Trigonal Cs3Rb2AgSb2 from first principles

Cs3Rb2AgSb2 was modelled from Cs3Rb2CuSb2 (R-3m) by replacing Cu by Ag.

Method
We optimised the atoms and lattice with plane-wave r2SCAN in our DFT code, keeping the symmetry. We then ran G0W0@PBEsol (VASP) on the result. For comparison we relaxed it with PBEsol (our DFT code).

Computing times, on virtual CPUs of a shared AMD EPYC server
Method | k-points | One run
r2SCAN (our DFT code) | 5×5×5 | 73 s on 1 CPU
PBEsol (our DFT code) | 5×5×5 | 40 s on 1 CPU
HSE06 (our DFT code) | 3×3×3 | 46 s on 2 CPUs
HISS (our DFT code) | 3×3×3 | 54 s on 2 CPUs
G0W0@PBEsol (VASP) | 2×2×2 | not given
evGW@r2SCAN (VASP) | 2×2×2 | not given
One run is the wall time to compute the 8-atom cell from scratch, at fixed geometry with those k-points, plus any analysis of its bands, orbitals and charges, which differs between methods.

The G0W0@PBEsol gap is rough, as its basis and k-mesh aren't fully converged. Spin-orbit coupling is left out of the properties listed below, though the crystal holds Sb.

Structure
The crystal is trigonal (R-3m). Its primitive cell in JSON:
{"lattice_angstrom": [[0.0, 3.1879, 5.5216], [0.0, 6.3758, 0.0], [-9.9839, -3.1879, 1.8405]], "species": ["Ag", "Rb", "Rb", "Sb", "Sb", "Cs", "Cs", "Cs"], "fractional": [[0.5, 0.0, 0.5], [0.2845, 0.431, 0.1466], [0.7155, 0.569, 0.8534], [0.4102, 0.1796, 0.7694], [0.5898, 0.8204, 0.2306], [0.0, 0.0, 0.0], [0.1369, 0.7261, 0.5892], [0.8631, 0.2739, 0.4108]]}

Stability
At 0 K, r2SCAN finds no imaginary vibration at the zone centre.

Properties
Band gap (eV): r2SCAN gives 1.38, G0W0@PBEsol gives 1.62, PBEsol gives 0.94
Formation energy (eV/atom): r2SCAN gives −0.543, PBEsol gives −0.406
Volume per atom (Å³): r2SCAN gives 43.93, PBEsol gives 41.94
Mean static permittivity: r2SCAN gives 12.6, PBEsol gives 14.5
Bulk modulus (GPa): PBEsol gives 15

In r2SCAN the gap is indirect; the valence edge is mainly Sb p; the conduction edge is mainly Cs s, Sb s and Rb s. evGW@r2SCAN tends to overestimate gaps. The self-consistent evGW@r2SCAN in the program VASP gives a band gap of 2.18 eV.